Crystal record: Ti3Ni3CdSi2 (Amm2)

This crystal was modelled from TiNiGa (P-62m) by replacing Ga by Cd, then replacing 66.7% of the Cd by Si in an ordered pattern.

How was it computed?
Structure relaxed by PBEsol in a DFT program. Relaxed separately: the machine-learned potential MACE-MPA-0.

Computing times, on virtual CPUs of a shared Intel Xeon (Granite Rapids) server
Method | k-points | One run
PBEsol | 5×5×12 | 2 min on 1 CPU
MACE-MPA-0 | n/a | under 1 s on 1 CPU
One run is the wall time to compute the 9-atom cell from scratch, at fixed geometry with those k-points, plus any analysis of its bands, orbitals and charges, which differs between methods.

The cell's proportions changed by 28% as it relaxed. A machine-learned potential finds that this structure, once disturbed, distorts and gains at least 14 meV per atom. The density of states is a broadened average over interpolated bands, and can be 20% or more from the value at the Fermi level itself. The properties listed below are for a state with no moment on Ni.

What does the calculation predict?
Property | PBEsol | MACE-MPA-0
Formation energy (eV/atom) | −0.538 | −0.481
Volume per atom (Å³) | 13.59 | 14.07
Bulk modulus (GPa) | n/a | 133
Density of states within 0.4 eV of E_F (states/eV per atom) | 0.67 | n/a

It has no band gap in PBEsol, and the states at the Fermi level are mainly Ti d and Ni d. r2SCAN in a DFT program has no result, as it relaxes the crystal to another structure.

What is known of its stability?
At 0 K, MACE-MPA-0 finds it unstable, with imaginary vibration in a supercell of 18 atoms (down to 91i cm⁻¹).

Where are the atoms?
data_Ti3Ni3CdSi2
_symmetry_space_group_name_H-M 'Amm2'
_symmetry_Int_Tables_number 38
_cell_length_a 3.199
_cell_length_b 11.463
_cell_length_c 6.669
_cell_angle_alpha 90
_cell_angle_beta 90
_cell_angle_gamma 90
loop_
_atom_site_label
_atom_site_fract_x
_atom_site_fract_y
_atom_site_fract_z
Ti1 0.5 0 0.3884
Ti2 0.5 0.299 0.3059
Ni1 0.5 0 0.0269
Ni2 0 0.1769 0.4878
Cd1 0 0 0.728
Si1 0 0.134 0.1346